Relaxed structures: Cd2Sn2PSb3

The amount of Bi in Cd2Sn2PSb3 was varied, by putting it in place of one Cd atom in cells of 48, 32 and 16 atoms. In each cell the atoms and the lattice relaxed.

Cd2Sn2PSb3 (C2), relaxed in vdW-DF3-opt2 (Quantum ESPRESSO):
{"group": "C2", "cell": {"a": 14.045, "b": 6.43, "c": 6.365, "beta": 116.04}, "sites": [["Cd", "4c", 0.1146, 0.9996, 0.8409], ["P", "2b", 0, 0.2385, 0.5], ["Sb", "2a", 0, 0.7284, 0], ["Sb", "4c", 0.2496, 0.7244, 0.7596], ["Sn", "4c", 0.1211, 0.4639, 0.3839]]}

Cd2Sn2PSb3 (C2), relaxed in HSE06 (our DFT code):
{"group": "C2", "cell": {"a": 13.994, "b": 6.435, "c": 6.37, "beta": 116.12}, "sites": [["Cd", "4c", 0.1153, 0.9994, 0.8423], ["P", "2b", 0, 0.2419, 0.5], ["Sb", "2a", 0, 0.7243, 0], ["Sb", "4c", 0.2497, 0.7249, 0.7549], ["Sn", "4c", 0.1207, 0.464, 0.3842]]}

Cd2Sn2PSb3 (C2), relaxed in LDA (CP2K):
{"group": "C2", "cell": {"a": 13.809, "b": 6.324, "c": 6.269, "beta": 116.11}, "sites": [["Cd", "4c", 0.1153, 0.9992, 0.8428], ["P", "2b", 0, 0.2388, 0.5], ["Sb", "2a", 0, 0.7277, 0], ["Sb", "4c", 0.2497, 0.7249, 0.7579], ["Sn", "4c", 0.1209, 0.4639, 0.3841]]}

Bi substituting for Cd in Cd2Sn2PSb3 (C2), 8.33% Bi, relaxed in r2SCAN (our DFT code):
48
Lattice="4.1786 -9.7698 5.8213 4.2168 9.7057 5.6858 -5.6688 -0.0913 11.5127" pbc="T T T"
Sb 1.373 4.708 4.298
Sb 1.439 -1.895 4.401
Bi -0.904 -0.079 4.827
Sb 4.216 7.94 5.704
Cd 2.195 3.209 6.542
Cd 2.115 -3.346 6.8
Sb 0.05 1.434 7.23
Sn 4.853 -6.617 7.878
Sn 4.773 6.2 7.895
Sn 4.811 -0.328 7.978
P 2.829 -8.026 8.484
P 2.777 4.718 8.567
P 2.796 -1.765 8.695
Sn 0.766 -6.74 9.301
Sn 0.746 -0.367 9.347
Sn 0.759 6.157 9.252
Sb 5.572 1.404 10.076
Sb -1.457 4.607 10.069
Sb -1.507 -1.882 10.157
Cd 3.43 3.163 10.528
Cd -3.622 -0.071 10.582
Cd 3.442 -3.294 10.69
Sb 1.357 -5.078 11.546
Sb 1.389 1.392 11.494
Sb 1.232 7.668 11.636
Cd 6.333 -0.042 12.377
Cd -0.685 3.132 12.383
Cd -0.709 -3.323 12.46
Sb -2.838 1.387 12.871
Sb 4.161 4.616 12.855
Sb 4.228 -1.831 12.975
Sn 1.913 -6.815 13.741
Sn 1.973 -0.298 13.72
Sn 1.925 6.025 13.81
P -0.08 -8.275 14.441
P -0.058 -1.739 14.385
P -0.09 4.589 14.429
Sn -2.087 -0.284 15.043
Sn -2.059 6.138 15.023
Sn -2.104 -6.817 15.09
Sb 2.797 1.369 15.848
Cd 0.635 -3.306 16.309
Cd 0.624 3.079 16.398
Sb -1.456 -5.024 17.205
Sb -1.43 1.309 17.299
Cd 3.457 -0.102 18.172
Sb 1.372 4.608 18.65
Sb 1.381 -1.937 18.678

Bi substituting for Cd in Cd2Sn2PSb3 (C2), 8.33% Bi, relaxed in PBEsol (our DFT code):
48
Lattice="4.1585 -9.6955 5.7824 4.2017 9.6379 5.6543 -5.608 -0.0885 11.4153" pbc="T T T"
Sb 1.358 4.672 4.285
Sb 1.443 -1.902 4.389
Bi -0.89 -0.086 4.787
Sb 4.197 7.906 5.67
Cd 2.201 3.194 6.498
Cd 2.114 -3.316 6.771
Sb 0.082 1.43 7.16
Sn 4.847 -6.562 7.816
Sn 4.764 6.158 7.842
Sn 4.806 -0.332 7.931
P 2.832 -7.975 8.439
P 2.775 4.672 8.504
P 2.791 -1.759 8.643
Sn 0.768 -6.683 9.231
Sn 0.766 6.112 9.183
Sn 0.744 -0.36 9.28
Sb 5.545 1.389 10.038
Sb -1.437 4.57 10.013
Sb -1.497 -1.871 10.098
Cd 3.426 3.144 10.437
Cd -3.586 -0.066 10.485
Cd 3.429 -3.264 10.609
Sb 1.402 1.408 11.404
Sb 1.362 -5.015 11.46
Sb 1.218 7.625 11.558
Cd 6.319 -0.026 12.322
Cd -0.652 3.12 12.3
Cd -0.682 -3.288 12.375
Sb -2.775 1.37 12.745
Sb 4.169 4.581 12.737
Sb 4.239 -1.816 12.861
Sn 1.931 -6.76 13.636
Sn 1.991 -0.291 13.611
Sn 1.943 5.981 13.712
P -0.055 -8.22 14.332
P -0.031 -1.731 14.275
P -0.063 4.542 14.326
Sn -2.05 -0.277 14.931
Sn -2.018 6.099 14.909
Sn -2.07 -6.761 14.977
Sb 2.795 1.364 15.745
Cd 0.664 -3.271 16.171
Cd 0.646 3.062 16.274
Sb -1.413 -4.955 17.068
Sb -1.381 1.316 17.174
Cd 3.465 -0.074 18.049
Sb 1.431 -1.925 18.513
Sb 1.415 4.574 18.494

Bi substituting for Cd in Cd2Sn2PSb3 (C2), 8.33% Bi, relaxed in HSE06 (our DFT code):
48
Lattice="4.1666 -9.7633 5.8178 4.2057 9.6975 5.6788 -5.666 -0.0936 11.5115" pbc="T T T"
Sb 1.374 4.704 4.283
Sb 1.433 -1.889 4.385
Bi -0.905 -0.088 4.833
Sb 4.202 7.924 5.696
Sb 4.223 1.39 5.783
Cd 2.176 3.203 6.536
Cd 2.103 -3.34 6.784
Sb 0.033 1.42 7.229
Sn 4.83 -6.614 7.874
Sn 4.756 6.194 7.884
Sn 4.798 -0.327 7.97
P 2.82 -8.021 8.497
P 2.766 4.721 8.562
P 2.787 -1.758 8.686
Sn 0.755 6.155 9.247
Sn 0.76 -6.738 9.299
Sn 0.742 -0.368 9.341
Sb -1.505 -1.88 10.141
Sb 5.561 1.404 10.058
Sb -1.453 4.603 10.053
Cd 3.419 3.16 10.529
Cd -3.62 -0.074 10.588
Cd 3.432 -3.294 10.686
Sb 1.348 -5.088 11.541
Sb 1.377 1.379 11.49
Sb 1.234 7.654 11.627
Cd -0.717 -3.322 12.448
Cd 6.312 -0.036 12.367
Cd -0.696 3.128 12.374
Sb -2.849 1.385 12.881
Sb 4.142 4.611 12.86
Sb 4.208 -1.83 12.975
Sn 1.899 -6.814 13.733
Sn 1.959 -0.302 13.711
Sn 1.912 6.019 13.8
P -0.089 -8.266 14.436
P -0.068 -1.734 14.379
P -0.099 4.593 14.422
Sn -2.092 -0.286 15.04
Sn -2.063 6.133 15.016
Sn -2.107 -6.814 15.086
Sb 2.785 1.367 15.828
Cd 0.623 -3.308 16.307
Cd 0.611 3.074 16.394
Sb -1.465 -5.033 17.201
Cd 3.442 -0.106 18.154
Sb 1.353 4.601 18.649
Sb 1.363 -1.937 18.678

Bi substituting for Cd in Cd2Sn2PSb3 (C2), 8.33% Bi, relaxed in LDA (CP2K):
48
Lattice="4.1005 -9.6057 5.7275 4.1488 9.5438 5.5883 -5.5685 -0.0965 11.3201" pbc="T T T"
Sb 1.349 4.632 4.226
Sb 1.411 -1.866 4.331
Bi -0.91 -0.083 4.741
Sb 4.147 7.816 5.607
Cd 2.155 3.153 6.42
Cd 2.071 -3.287 6.678
Sb 0.055 1.412 7.098
Sn 4.777 -6.49 7.737
Sn 4.735 -0.327 7.85
Sn 4.695 6.095 7.761
P 2.79 -7.888 8.346
P 2.729 4.624 8.421
P 2.746 -1.747 8.556
Sn 0.749 -6.623 9.149
Sn 0.747 6.053 9.1
Sn 0.723 -0.363 9.184
Sb 5.477 1.376 9.92
Sb -1.428 4.526 9.905
Sb -1.487 -1.857 9.994
Cd -3.561 -0.079 10.414
Cd 3.373 3.104 10.356
Cd 3.379 -3.242 10.523
Sb 1.364 1.374 11.292
Sb 1.33 -4.984 11.357
Sb 1.2 7.528 11.457
Cd -0.701 -3.271 12.247
Cd 6.225 -0.041 12.178
Cd -0.67 3.078 12.168
Sb -2.778 1.36 12.647
Sb 4.097 4.534 12.631
Sb 4.161 -1.801 12.756
Sn 1.88 -6.704 13.514
Sn 1.941 -0.293 13.484
Sn 1.895 5.91 13.586
P -0.058 -1.719 14.144
P -0.082 -8.151 14.204
P -0.086 4.487 14.196
Sn -2.073 -6.707 14.844
Sn -2.056 -0.28 14.795
Sn -2.018 6.031 14.771
Sb 2.749 1.345 15.581
Cd 0.631 -3.251 16.039
Cd 0.615 3.013 16.141
Sb -1.428 -4.925 16.911
Sb -1.401 1.284 17.017
Cd 3.398 -0.098 17.856
Sb 1.359 4.524 18.336
Sb 1.371 -1.911 18.358

Bi substituting for Cd in Cd2Sn2PSb3 (C2), 12.5% Bi, relaxed in r2SCAN (our DFT code):
32
Lattice="-2.8376 6.4808 5.7169 -2.776 -6.5482 5.8232 14.056 -0.0682 0.0585" pbc="T T T"
Cd 11.961 -0.018 0.91
Sb 2.769 1.39 1.463
Sn 7.663 -0.324 2.258
P 12.543 1.675 2.771
P 5.63 -1.767 2.914
Sn 10.544 3.063 3.526
Sn 10.659 -3.574 3.603
Sn 3.61 -0.314 3.595
Sb 1.613 -2.147 4.448
Sb 8.404 1.418 4.365
Sb 1.32 4.694 4.393
Bi -0.627 -0.106 4.755
Cd 6.279 -3.297 4.899
Cd 6.284 3.204 4.876
Sb 4.227 1.41 5.781
Sb 11.202 4.666 5.798
Sb 4.304 -5.143 5.886
Sb 11.21 -1.899 5.881
Cd 2.182 3.189 6.634
Cd 9.141 -0.021 6.685
Cd 2.226 -3.489 6.923
Sb 7.019 -1.813 7.193
Sb 7.064 4.626 7.194
Sb 0.061 1.388 7.269
Sn -2.246 2.94 7.908
Sn -2.175 -3.496 8.034
Sn 4.81 -0.272 8.011
P 2.839 -1.776 8.737
P 9.826 1.421 8.707
Sn 0.8 -0.362 9.416
Sb 5.584 1.398 10.163
Cd -3.58 -0.043 10.629

Bi substituting for Cd in Cd2Sn2PSb3 (C2), 12.5% Bi, relaxed in PBEsol (our DFT code):
32
Lattice="-2.8109 6.4361 5.6741 -2.7496 -6.4964 5.7722 13.9593 -0.0676 0.0756" pbc="T T T"
Cd 11.881 -0.016 0.936
Sb 2.761 1.369 1.432
Sn 7.626 -0.318 2.239
P 12.463 1.643 2.781
P 5.6 -1.756 2.893
Sn 10.468 3.039 3.521
Sn 10.582 -3.549 3.594
Sn 3.586 -0.309 3.576
Sb 1.626 -2.165 4.429
Sb 8.33 1.406 4.361
Sb 1.299 4.651 4.381
Bi -0.593 -0.112 4.703
Cd 6.24 3.193 4.834
Cd 6.235 -3.261 4.851
Sb 4.21 1.423 5.745
Sb 4.277 -5.071 5.84
Sb 11.126 -1.86 5.849
Sb 11.128 4.657 5.77
Cd 2.185 3.177 6.597
Cd 9.082 -0.011 6.655
Cd 2.217 -3.457 6.901
Sb 6.992 -1.807 7.125
Sb 7.038 4.583 7.13
Sb 0.085 1.391 7.196
Sn -2.22 2.922 7.839
Sn -2.144 -3.468 7.96
Sn 4.799 -0.264 7.959
P 2.825 -1.757 8.679
P 9.767 1.4 8.655
Sn 0.788 -0.346 9.348
Sb 5.542 1.39 10.124
Cd -3.543 -0.039 10.53

Bi substituting for Cd in Cd2Sn2PSb3 (C2), 12.5% Bi, relaxed in HSE06 (our DFT code):
32
Lattice="-2.857 6.4859 5.6974 -2.7604 -6.533 5.7975 14.0716 -0.1057 0.0609" pbc="T T T"
Cd 11.963 -0.032 0.915
Sb 2.752 1.391 1.478
Sn 7.675 -0.345 2.253
P 12.546 1.658 2.785
P 5.633 -1.765 2.902
Sn 10.548 3.046 3.515
Sn 10.688 -3.587 3.588
Sn 3.608 -0.329 3.581
Sb 8.415 1.401 4.344
Sb 1.633 -2.178 4.417
Sb 1.311 4.693 4.381
Bi -0.57 -0.131 4.711
Cd 6.293 -3.307 4.886
Cd 6.277 3.168 4.862
Sb -2.796 -1.812 5.787
Sb 4.205 1.391 5.762
Sb 11.186 4.648 5.78
Sb 4.316 -5.159 5.868
Cd 9.185 -0.052 6.649
Cd 2.146 3.163 6.619
Cd 2.241 -3.499 6.906
Sb 7.039 -1.814 7.173
Sb 0.025 1.357 7.234
Sb 7.05 4.611 7.174
Sn -2.259 2.945 7.859
Sn -2.174 -3.477 8.009
Sn 4.83 -0.275 7.978
P 2.858 -1.765 8.706
P 9.827 1.416 8.675
Sn 0.809 -0.367 9.379
Sb 5.588 1.405 10.118
Cd -3.575 -0.027 10.59

Bi substituting for Cd in Cd2Sn2PSb3 (C2), 12.5% Bi, relaxed in LDA (CP2K):
32
Lattice="-2.7923 6.3756 5.6071 -2.7189 -6.4378 5.713 13.8213 -0.0807 0.0678" pbc="T T T"
Cd 11.758 -0.02 0.918
Sb 2.711 1.358 1.442
Sn 7.551 -0.327 2.208
P 12.323 1.641 2.754
P 5.547 -1.746 2.861
Sn 3.551 -0.32 3.536
Sn 10.353 3.022 3.476
Sn 10.485 -3.524 3.554
Sb 8.254 1.39 4.288
Sb 1.291 4.618 4.317
Sb 1.639 -2.175 4.369
Bi -0.569 -0.142 4.624
Cd 6.178 -3.249 4.816
Cd 6.175 3.143 4.793
Sb 4.153 1.396 5.677
Sb 11.007 4.602 5.706
Sb 4.235 -5.05 5.773
Sb 11.031 -1.862 5.782
Cd 2.141 3.136 6.505
Cd 8.993 -0.03 6.551
Cd 2.194 -3.452 6.823
Sb 6.908 -1.785 7.056
Sb 0.061 1.365 7.098
Sb 6.957 4.535 7.06
Sn -2.206 2.885 7.747
Sn -2.135 -3.43 7.885
Sn 4.743 -0.261 7.865
P 2.798 -1.744 8.584
P 9.662 1.376 8.551
Sn 0.779 -0.346 9.226
Sb 5.49 1.371 9.996
Cd -3.507 -0.042 10.431

Bi substituting for Cd in Cd2Sn2PSb3 (C2), 25% Bi, relaxed in r2SCAN (our DFT code):
16
Lattice="-6.9739 -3.1002 -0.1053 -4.4506 3.5397 -5.7746 2.9168 -6.6278 -5.4666" pbc="T T T"
Cd -3.721 -3.079 -9.899
Sb -5.873 -4.839 -9.785
Sn -8.024 -3.062 -9.174
P -3.138 -1.193 -8.296
Sn -4.742 -6.723 -7.882
Sb -7.29 -1.335 -7.067
Bi -1.811 -3.483 -6.856
Sb 0.373 -5.562 -6.831
Sb -4.137 -4.94 -5.704
Sb -4.561 1.924 -5.616
Cd -6.218 -3.005 -5.035
Sb -1.4 -1.729 -4.435
Sn -3.644 -0.073 -3.744
P -5.596 -1.55 -2.99
Sn -0.7 -3.246 -2.119
Cd -4.992 -3.059 -0.977

Bi substituting for Cd in Cd2Sn2PSb3 (C2), 25% Bi, relaxed in PBEsol (our DFT code):
16
Lattice="-6.9075 -3.0466 -0.1664 -4.4513 3.459 -5.6979 2.8586 -6.5549 -5.3968" pbc="T T T"
Sb -5.936 -4.865 -9.682
Cd -3.897 -3.018 -9.599
Sn -8.044 -3.047 -9.091
P -3.195 -1.203 -8.032
Sn -4.716 -6.71 -7.824
Sb -7.325 -1.346 -6.972
Bi -1.689 -3.509 -6.897
Sb 0.417 -5.677 -6.733
Sb -4.07 -4.867 -5.729
Sb -4.681 2.007 -5.54
Cd -6.132 -2.997 -5.039
Sb -1.374 -1.746 -4.481
Sn -3.581 -0.035 -3.805
P -5.504 -1.539 -3.048
Sn -0.767 -3.145 -2.086
Cd -4.988 -2.991 -1.042

Bi substituting for Cd in Cd2Sn2PSb3 (C2), 25% Bi, relaxed in vdW-DF3-opt2 (Quantum ESPRESSO):
16
Lattice="-6.962 -3.0685 -0.169 -4.4974 3.5057 -5.7322 2.8878 -6.6201 -5.4149" pbc="T T T"
Sb -5.971 -4.865 -9.735
Cd -3.914 -3.008 -9.656
Sn -8.109 -3.057 -9.138
P -3.22 -1.189 -8.057
Sn -4.755 -6.765 -7.889
Sb -7.386 -1.33 -7.019
Bi -1.723 -3.555 -6.893
Sb 0.409 -5.701 -6.771
Sb -4.12 -4.932 -5.755
Sb -4.718 2.014 -5.556
Cd -6.182 -3.016 -5.094
Sb -1.381 -1.758 -4.492
Sn -3.615 -0.05 -3.825
P -5.555 -1.56 -3.067
Sn -0.765 -3.172 -2.092
Cd -5.034 -3.021 -1.03

Bi substituting for Cd in Cd2Sn2PSb3 (C2), 25% Bi, relaxed in HSE06 (our DFT code):
16
Lattice="-6.9699 -3.1342 -0.0752 -4.3934 3.5129 -5.8063 2.8857 -6.5798 -5.5029" pbc="T T T"
Cd -3.658 -3.062 -10
Sb -5.815 -4.827 -9.839
Sn -7.972 -3.101 -9.178
P -3.087 -1.199 -8.359
Sn -4.764 -6.686 -7.886
Sb -7.22 -1.37 -7.095
Sb 0.359 -5.514 -6.904
Bi -1.86 -3.487 -6.858
Sb -4.128 -4.972 -5.677
Sb -4.488 1.883 -5.675
Cd -6.212 -3.032 -5.015
Sb -1.41 -1.728 -4.452
Sn -3.649 -0.084 -3.753
P -5.601 -1.55 -2.981
Sn -0.71 -3.243 -2.138
Cd -4.982 -3.072 -0.961

Bi substituting for Cd in Cd2Sn2PSb3 (C2), 25% Bi, relaxed in LDA (CP2K):
16
Lattice="-6.8429 -3.0299 -0.1331 -4.3909 3.4575 -5.6566 2.8535 -6.5111 -5.3591" pbc="T T T"
Sb -5.825 -4.786 -9.588
Cd -3.734 -3.026 -9.601
Sn -7.919 -3.001 -9.01
P -3.124 -1.162 -8.044
Sn -4.663 -6.636 -7.738
Sb -7.192 -1.313 -6.934
Bi -1.718 -3.459 -6.801
Sb 0.394 -5.557 -6.683
Sb -4.049 -4.839 -5.64
Sb -4.552 1.937 -5.503
Cd -6.088 -2.962 -4.984
Sb -1.376 -1.706 -4.408
Sn -3.569 -0.058 -3.716
P -5.477 -1.532 -2.972
Sn -0.728 -3.137 -2.088
Cd -4.906 -2.99 -0.978
